Relaxed structures: Ca6Pd5

In Ca6Pd5, one Pd atom in 15 (site 1 of 3) was replaced by Cu, Pt or Au. All runs used one cell of 33 atoms, in which the atoms and the lattice relaxed.

Ca6Pd5 (C2/m), relaxed in r2SCAN (our DFT code):
{"group": "C2/m", "cell": {"a": 8.595, "b": 14.877, "c": 4.953, "beta": 125.15}, "sites": [["Ca", "4i", 0.2488, 0, 0.2486], ["Ca", "8j", 0.2496, 0.1677, 0.7496], ["Pd", "2c", 0, 0, 0.5], ["Pd", "4g", 0, 0.1654, 0], ["Pd", "4h", 0, 0.3303, 0.5]]}

Ca6Pd5 (C2/m), relaxed in PBEsol (our DFT code):
{"group": "C2/m", "cell": {"a": 8.51, "b": 14.714, "c": 4.902, "beta": 125.14}, "sites": [["Ca", "4i", 0.2494, 0, 0.2492], ["Ca", "8j", 0.2499, 0.3326, 0.2499], ["Pd", "2c", 0, 0, 0.5], ["Pd", "4g", 0, 0.1652, 0], ["Pd", "4h", 0, 0.3291, 0.5]]}

Ca6Pd5 (C2/m), relaxed in SOGGA (VASP):
{"group": "C2/m", "cell": {"a": 8.495, "b": 14.686, "c": 4.893, "beta": 125.13}, "sites": [["Ca", "4i", 0.2498, 0.5, 0.75], ["Ca", "8j", 0.2492, 0.3331, 0.2493], ["Pd", "2c", 0, 0, 0.5], ["Pd", "4g", 0, 0.1652, 0], ["Pd", "4h", 0, 0.3276, 0.5]]}

Cu substituting for Pd (site 1 of 3) in Ca6Pd5 (C2/m), 1 in 15, relaxed in r2SCAN (our DFT code):
{"group": "C2/m", "cell": {"a": 8.606, "b": 14.877, "c": 12.162, "beta": 90.14}, "sites": [["Ca", "4i", 0.0008, 0, 0.2516], ["Ca", "4i", 0.1649, 0.5, 0.9151], ["Ca", "4i", 0.1653, 0.5, 0.417], ["Ca", "8j", 0.0002, 0.3322, 0.7495], ["Ca", "8j", 0.1672, 0.1678, 0.4167], ["Ca", "8j", 0.1676, 0.1686, 0.9163], ["Cu", "2a", 0, 0, 0], ["Pd", "4g", 0, 0.3303, 0], ["Pd", "4h", 0, 0.3346, 0.5], ["Pd", "4i", 0.1665, 0.5, 0.6665], ["Pd", "8j", 0.1659, 0.1646, 0.1665], ["Pd", "8j", 0.1663, 0.1696, 0.6665]]}

Cu substituting for Pd (site 1 of 3) in Ca6Pd5 (C2/m), 1 in 15, relaxed in PBEsol (our DFT code):
{"group": "C2/m", "cell": {"a": 8.519, "b": 14.718, "c": 12.037, "beta": 90.14}, "sites": [["Ca", "4i", 0.0007, 0, 0.2517], ["Ca", "4i", 0.1647, 0.5, 0.9153], ["Ca", "4i", 0.1658, 0.5, 0.4169], ["Ca", "8j", 0.0003, 0.3326, 0.2503], ["Ca", "8j", 0.167, 0.1675, 0.4169], ["Ca", "8j", 0.1677, 0.1683, 0.9162], ["Cu", "2a", 0, 0, 0], ["Pd", "4g", 0, 0.3293, 0], ["Pd", "4h", 0, 0.3348, 0.5], ["Pd", "4i", 0.1666, 0.5, 0.6666], ["Pd", "8j", 0.166, 0.1707, 0.6667], ["Pd", "8j", 0.1663, 0.1646, 0.1667]]}

Cu substituting for Pd (site 1 of 3) in Ca6Pd5 (C2/m), 1 in 15, relaxed in SOGGA (VASP):
{"group": "C2/m", "cell": {"a": 8.504, "b": 14.694, "c": 12.014, "beta": 90.13}, "sites": [["Ca", "4i", 0.0004, 0, 0.252], ["Ca", "4i", 0.1641, 0.5, 0.9154], ["Ca", "4i", 0.1664, 0.5, 0.4165], ["Ca", "8j", 0.0008, 0.3331, 0.2501], ["Ca", "8j", 0.1666, 0.167, 0.4172], ["Ca", "8j", 0.168, 0.1678, 0.916], ["Cu", "2a", 0, 0, 0], ["Pd", "4g", 0, 0.3278, 0], ["Pd", "4h", 0, 0.3348, 0.5], ["Pd", "4i", 0.1664, 0.5, 0.6664], ["Pd", "8j", 0.1659, 0.1722, 0.6667], ["Pd", "8j", 0.1665, 0.1649, 0.1669]]}

Cu substituting for Pd (site 1 of 3) in Ca6Pd5 (C2/m), 1 in 15, relaxed in HSE06 (our DFT code):
{"group": "C2/m", "cell": {"a": 8.687, "b": 15.079, "c": 12.288, "beta": 90.18}, "sites": [["Ca", "4i", 0.0016, 0.5, 0.7528], ["Ca", "4i", 0.1636, 0, 0.414], ["Ca", "4i", 0.1647, 0, 0.9171], ["Ca", "8j", 0.0006, 0.1686, 0.249], ["Ca", "8j", 0.1678, 0.3315, 0.9167], ["Ca", "8j", 0.1678, 0.3303, 0.4161], ["Cu", "2d", 0, 0.5, 0.5], ["Pd", "4g", 0, 0.1647, 0], ["Pd", "4h", 0, 0.169, 0.5], ["Pd", "4i", 0.1664, 0, 0.1662], ["Pd", "8j", 0.1656, 0.3365, 0.6665], ["Pd", "8j", 0.1662, 0.3313, 0.1663]]}

Pt substituting for Pd (site 1 of 3) in Ca6Pd5 (C2/m), 1 in 15, relaxed in r2SCAN (our DFT code):
{"group": "C2/m", "cell": {"a": 8.593, "b": 14.861, "c": 12.131, "beta": 90.12}, "sites": [["Ca", "4i", 0.0009, 0, 0.2469], ["Ca", "4i", 0.1668, 0.5, 0.4171], ["Ca", "4i", 0.1707, 0.5, 0.9181], ["Ca", "8j", 0.0007, 0.3331, 0.2495], ["Ca", "8j", 0.1645, 0.1666, 0.9177], ["Ca", "8j", 0.1668, 0.1676, 0.4165], ["Pd", "4g", 0, 0.3304, 0], ["Pd", "4h", 0, 0.3348, 0.5], ["Pd", "4i", 0.1668, 0.5, 0.6671], ["Pd", "8j", 0.166, 0.1701, 0.6674], ["Pd", "8j", 0.1689, 0.1672, 0.168], ["Pt", "2a", 0, 0, 0]]}

Pt substituting for Pd (site 1 of 3) in Ca6Pd5 (C2/m), 1 in 15, relaxed in PBEsol (our DFT code):
{"group": "C2/m", "cell": {"a": 8.509, "b": 14.698, "c": 12.009, "beta": 90.14}, "sites": [["Ca", "4i", 0.0005, 0, 0.2473], ["Ca", "4i", 0.1671, 0.5, 0.4169], ["Ca", "4i", 0.1701, 0.5, 0.9182], ["Ca", "8j", 0.001, 0.3335, 0.2494], ["Ca", "8j", 0.165, 0.1664, 0.9175], ["Ca", "8j", 0.1665, 0.1673, 0.4167], ["Pd", "4g", 0, 0.3292, 0], ["Pd", "4h", 0, 0.335, 0.5], ["Pd", "4i", 0.1667, 0.5, 0.6669], ["Pd", "8j", 0.166, 0.1714, 0.6673], ["Pd", "8j", 0.1687, 0.1668, 0.1679], ["Pt", "2a", 0, 0, 0]]}

Pt substituting for Pd (site 1 of 3) in Ca6Pd5 (C2/m), 1 in 15, relaxed in SOGGA (VASP):
{"group": "C2/m", "cell": {"a": 8.493, "b": 14.67, "c": 11.986, "beta": 90.16}, "sites": [["Ca", "4i", 0, 0, 0.2475], ["Ca", "4i", 0.1678, 0.5, 0.4166], ["Ca", "4i", 0.1695, 0.5, 0.9185], ["Ca", "8j", 0.0014, 0.334, 0.2492], ["Ca", "8j", 0.1654, 0.1659, 0.9173], ["Ca", "8j", 0.166, 0.1668, 0.4169], ["Pd", "4g", 0, 0.3278, 0], ["Pd", "4h", 0, 0.3349, 0.5], ["Pd", "4i", 0.1667, 0.5, 0.6669], ["Pd", "8j", 0.166, 0.1729, 0.6673], ["Pd", "8j", 0.1686, 0.1668, 0.1677], ["Pt", "2a", 0, 0, 0]]}

Pt substituting for Pd (site 1 of 3) in Ca6Pd5 (C2/m), 1 in 15, relaxed in HSE06 (our DFT code):
{"group": "C2/m", "cell": {"a": 8.665, "b": 15.024, "c": 12.269, "beta": 90.2}, "sites": [["Ca", "4i", 0.001, 0.5, 0.7462], ["Ca", "4i", 0.1666, 0, 0.9173], ["Ca", "4i", 0.1714, 0, 0.4183], ["Ca", "8j", 0.0004, 0.1674, 0.7495], ["Ca", "8j", 0.1641, 0.333, 0.418], ["Ca", "8j", 0.167, 0.3318, 0.9162], ["Pd", "4g", 0, 0.1646, 0], ["Pd", "4h", 0, 0.1691, 0.5], ["Pd", "4i", 0.1669, 0, 0.1672], ["Pd", "8j", 0.1661, 0.3305, 0.1673], ["Pd", "8j", 0.1691, 0.3334, 0.6679], ["Pt", "2d", 0, 0.5, 0.5]]}

Au substituting for Pd (site 1 of 3) in Ca6Pd5 (C2/m), 1 in 15, relaxed in r2SCAN (our DFT code):
{"group": "C2/m", "cell": {"a": 8.611, "b": 14.903, "c": 12.176, "beta": 90.09}, "sites": [["Au", "2a", 0, 0, 0], ["Ca", "4i", 0.0012, 0, 0.2528], ["Ca", "4i", 0.1639, 0.5, 0.9143], ["Ca", "4i", 0.1654, 0.5, 0.4172], ["Ca", "8j", 0.0002, 0.3322, 0.251], ["Ca", "8j", 0.1674, 0.168, 0.4171], ["Ca", "8j", 0.1678, 0.1691, 0.916], ["Pd", "4g", 0, 0.3305, 0], ["Pd", "4h", 0, 0.3349, 0.5], ["Pd", "4i", 0.1664, 0.5, 0.6663], ["Pd", "8j", 0.1658, 0.1696, 0.6667], ["Pd", "8j", 0.1671, 0.1656, 0.1681]]}

Au substituting for Pd (site 1 of 3) in Ca6Pd5 (C2/m), 1 in 15, relaxed in PBEsol (our DFT code):
{"group": "C2/m", "cell": {"a": 8.525, "b": 14.744, "c": 12.05, "beta": 90.11}, "sites": [["Au", "2a", 0, 0, 0], ["Ca", "4i", 0.0009, 0, 0.2531], ["Ca", "4i", 0.1635, 0.5, 0.9144], ["Ca", "4i", 0.1658, 0.5, 0.417], ["Ca", "8j", 0.0005, 0.3325, 0.2508], ["Ca", "8j", 0.1672, 0.1677, 0.4173], ["Ca", "8j", 0.168, 0.1689, 0.9159], ["Pd", "4g", 0, 0.3295, 0], ["Pd", "4h", 0, 0.3351, 0.5], ["Pd", "4i", 0.1665, 0.5, 0.6663], ["Pd", "8j", 0.1658, 0.1708, 0.6667], ["Pd", "8j", 0.167, 0.1652, 0.168]]}

Au substituting for Pd (site 1 of 3) in Ca6Pd5 (C2/m), 1 in 15, relaxed in SOGGA (VASP):
{"group": "C2/m", "cell": {"a": 8.51, "b": 14.719, "c": 12.025, "beta": 90.11}, "sites": [["Au", "2a", 0, 0, 0], ["Ca", "4i", 0.0004, 0, 0.2533], ["Ca", "4i", 0.1631, 0.5, 0.9148], ["Ca", "4i", 0.1663, 0.5, 0.4167], ["Ca", "8j", 0.001, 0.333, 0.2505], ["Ca", "8j", 0.1668, 0.1672, 0.4175], ["Ca", "8j", 0.1684, 0.1684, 0.9157], ["Pd", "4g", 0, 0.328, 0], ["Pd", "4h", 0, 0.335, 0.5], ["Pd", "4i", 0.1664, 0.5, 0.6662], ["Pd", "8j", 0.1657, 0.1722, 0.6667], ["Pd", "8j", 0.167, 0.1653, 0.168]]}

Au substituting for Pd (site 1 of 3) in Ca6Pd5 (C2/m), 1 in 15, relaxed in HSE06 (our DFT code):
{"group": "C2/m", "cell": {"a": 8.688, "b": 15.092, "c": 12.296, "beta": 90.12}, "sites": [["Au", "2d", 0, 0.5, 0.5], ["Ca", "4i", 0.0016, 0.5, 0.7528], ["Ca", "4i", 0.164, 0, 0.4141], ["Ca", "4i", 0.1649, 0, 0.9173], ["Ca", "8j", 0.0002, 0.1685, 0.2489], ["Ca", "8j", 0.1675, 0.3304, 0.4162], ["Ca", "8j", 0.1678, 0.3314, 0.9169], ["Pd", "4g", 0, 0.1644, 0], ["Pd", "4h", 0, 0.1689, 0.5], ["Pd", "4i", 0.1665, 0, 0.1663], ["Pd", "8j", 0.166, 0.3311, 0.1665], ["Pd", "8j", 0.1671, 0.3352, 0.6681]]}
